Triclinic Zn3HgW2O8 from first principles

This crystal was built from Zn2WO4 (C2/c) by replacing 25% of the Zn by Hg in an ordered pattern.

How was it computed?
Our DFT code relaxed the cell in r2SCAN, with our DFT code's soft PAW datasets, plane waves to 500 eV, Gaussian smearing of 0.02 eV. A copy was also relaxed with the hybrid HSE06 (our DFT code) and PBEsol (our DFT code).

Computing times, on virtual CPUs of a shared AMD EPYC server
Method | k-points | One run
r2SCAN (our DFT code) | 4×4×5 | 2.6 min on 1 CPU
PBEsol (our DFT code) | 4×4×5 | 87 s on 1 CPU
HSE06 (our DFT code) | 3×3×3 | 2.7 min on 1 CPU
N12-SX (VASP) | 2×2×3 | not given
One run is the wall time to compute the 14-atom cell from scratch, at fixed geometry with those k-points, plus any analysis of its bands, orbitals and charges, which differs between methods. Semilocal runs correct the energies, forces and stresses of HSE06 (our DFT code) for a coarse k-mesh, and a single run's time leaves them out.

An atom moved by 1.0 Å as the cell relaxed, so its bonds may not be those that it was built with. Spin-orbit coupling is left out of the properties listed below, though the crystal holds Hg and W. The HSE06 k-mesh is coarse, which can put its gap about 0.05 eV off.

Where are the atoms?
The crystal is triclinic, P1 (No. 1), with a = 4.796 Å, b = 6.724 Å, c = 6.986 Å, α = 107.2°, β = 104.9°, γ = 103.7°. Its sites are O (0.835, 0.391, 0.292), (0.146, 0.582, 0.683), (0.654, 0.687, 0.595), (0.343, 0.292, 0.405), (0.316, 0.534, 0.151), (0.690, 0.419, 0.847), (0.175, 0.844, 0.445), (0.826, 0.132, 0.547); Hg (0.543, 0.869, 0.984); Zn (0.463, 0.283, 0.015), (0.994, 0.024, 0.309), (0.024, 0.968, 0.731); W (0.752, 0.392, 0.605), (0.239, 0.583, 0.391).

What is known of its stability?
At 0 K, r2SCAN finds no imaginary vibration at the zone centre.

What does the calculation predict?
Band gap (eV): r2SCAN gives 1.53, HSE06 gives 2.09, PBEsol gives 1.22
Formation energy (eV/atom): r2SCAN gives −1.738, HSE06 gives −1.592, PBEsol gives −1.609
Volume per atom (Å³): r2SCAN gives 13.96, HSE06 gives 14.25, PBEsol gives 13.81
Mean static permittivity: PBEsol gives 20.5

In r2SCAN the gap is indirect.